Relaxed structures: Ru2CoNi2Al3

A uniaxial stress strained Ru2CoNi2Al3 along [1-100]. Positive strain is tensile. Indices refer to the conventional cell of the ordered crystal (R3m). On the cubic axes of the simpler crystal in which Al and Co aren't told apart, [1-100] is of the type <211>. The atoms and the rest of the lattice relaxed, so that the only stress is the imposed one.

Ru2CoNi2Al3 (R3m), +1% uniaxial strain along [1-100], spin-polarized, relaxed in PBEsol:
{"group": "Cm", "cell": {"a": 7.162, "b": 4.075, "c": 7.137, "beta": 110.05}, "sites": [["Al", "2a", 0.1219, 0.5, 0.8701], ["Al", "2a", 0.1271, 0, 0.379], ["Al", "2a", 0.3752, 0, 0.1242], ["Co", "2a", 0.3763, 0.5, 0.6286], ["Ni", "2a", 0.5, 0.5, 0.0021], ["Ni", "2a", 0.5, 0, 0.4976], ["Ru", "2a", 0.2479, 0, 0.7456], ["Ru", "2a", 0.2516, 0.5, 0.2528]]}

Ru2CoNi2Al3 (R3m), +1% uniaxial strain along [1-100], spin-polarized, relaxed in r2SCAN:
{"group": "Cm", "cell": {"a": 7.213, "b": 4.106, "c": 7.155, "beta": 109.99}, "sites": [["Al", "2a", 0.1234, 0.5, 0.8731], ["Al", "2a", 0.1256, 0, 0.3762], ["Al", "2a", 0.3755, 0, 0.1252], ["Co", "2a", 0.3761, 0.5, 0.6273], ["Ni", "2a", 0.0002, 0.5, 0.499], ["Ni", "2a", 0.4998, 0.5, 0.0011], ["Ru", "2a", 0.2486, 0, 0.7473], ["Ru", "2a", 0.2508, 0.5, 0.2508]]}

Ru2CoNi2Al3 (R3m), +2% uniaxial strain along [1-100], spin-polarized, relaxed in PBEsol:
{"group": "Cm", "cell": {"a": 7.233, "b": 4.054, "c": 7.16, "beta": 110.77}, "sites": [["Al", "2a", 0.1202, 0.5, 0.8699], ["Al", "2a", 0.128, 0, 0.3789], ["Al", "2a", 0.3758, 0, 0.1244], ["Co", "2a", 0.3764, 0.5, 0.6285], ["Ni", "2a", 0.0009, 0.5, 0.4977], ["Ni", "2a", 0.4991, 0.5, 0.0022], ["Ru", "2a", 0.2472, 0, 0.7457], ["Ru", "2a", 0.2525, 0.5, 0.2529]]}

Ru2CoNi2Al3 (R3m), +2% uniaxial strain along [1-100], spin-polarized, relaxed in r2SCAN:
{"group": "Cm", "cell": {"a": 7.284, "b": 4.09, "c": 7.167, "beta": 110.49}, "sites": [["Al", "2a", 0.1223, 0.5, 0.8728], ["Al", "2a", 0.1257, 0, 0.3759], ["Al", "2a", 0.3762, 0, 0.1254], ["Co", "2a", 0.3764, 0.5, 0.6275], ["Ni", "2a", 0.0007, 0.5, 0.499], ["Ni", "2a", 0.4994, 0.5, 0.0011], ["Ru", "2a", 0.2481, 0, 0.7473], ["Ru", "2a", 0.2513, 0.5, 0.2509]]}

Ru2CoNi2Al3 (R3m), +3% uniaxial strain along [1-100], spin-polarized, relaxed in PBEsol:
{"group": "Cm", "cell": {"a": 7.304, "b": 4.032, "c": 7.189, "beta": 111.56}, "sites": [["Al", "2a", 0.1184, 0.5, 0.8696], ["Al", "2a", 0.1291, 0, 0.3788], ["Al", "2a", 0.3764, 0, 0.1247], ["Co", "2a", 0.3763, 0.5, 0.6283], ["Ni", "2a", 0.0019, 0.5, 0.4977], ["Ni", "2a", 0.4981, 0.5, 0.0022], ["Ru", "2a", 0.2462, 0, 0.7458], ["Ru", "2a", 0.2535, 0.5, 0.2529]]}

Ru2CoNi2Al3 (R3m), +3% uniaxial strain along [1-100], spin-polarized, relaxed in r2SCAN:
{"group": "Cm", "cell": {"a": 7.355, "b": 4.072, "c": 7.181, "beta": 111.0}, "sites": [["Al", "2a", 0.1213, 0.5, 0.8726], ["Al", "2a", 0.1258, 0, 0.3757], ["Al", "2a", 0.3768, 0, 0.1256], ["Co", "2a", 0.3766, 0.5, 0.6277], ["Ni", "2a", 0.0012, 0.5, 0.4991], ["Ni", "2a", 0.499, 0.5, 0.0011], ["Ru", "2a", 0.2476, 0, 0.7473], ["Ru", "2a", 0.2518, 0.5, 0.2509]]}

Ru2CoNi2Al3 (R3m), +3% uniaxial strain along [1-100], other dimensions held, spin-polarized, relaxed in PBEsol:
{"group": "Cm", "cell": {"a": 7.303, "b": 4.094, "c": 7.143, "beta": 109.93}, "sites": [["Al", "2a", 0.1204, 0.5, 0.8692], ["Al", "2a", 0.1262, 0, 0.3786], ["Al", "2a", 0.3764, 0, 0.125], ["Co", "2a", 0.3766, 0.5, 0.6283], ["Ni", "2a", 0.0001, 0, 0.0022], ["Ni", "2a", 0.0002, 0.5, 0.4977], ["Ru", "2a", 0.2482, 0, 0.746], ["Ru", "2a", 0.2519, 0.5, 0.2529]]}

Ru2CoNi2Al3 (R3m), +3% uniaxial strain along [1-100], other dimensions held, spin-polarized, relaxed in r2SCAN:
{"group": "Cm", "cell": {"a": 7.356, "b": 4.123, "c": 7.169, "beta": 110.0}, "sites": [["Al", "2a", 0.1221, 0.5, 0.8724], ["Al", "2a", 0.1247, 0, 0.3757], ["Al", "2a", 0.3765, 0, 0.1258], ["Co", "2a", 0.3769, 0.5, 0.6277], ["Ni", "2a", 0.0006, 0.5, 0.4992], ["Ni", "2a", 0.4998, 0.5, 0.0011], ["Ru", "2a", 0.2484, 0, 0.7474], ["Ru", "2a", 0.2509, 0.5, 0.2508]]}
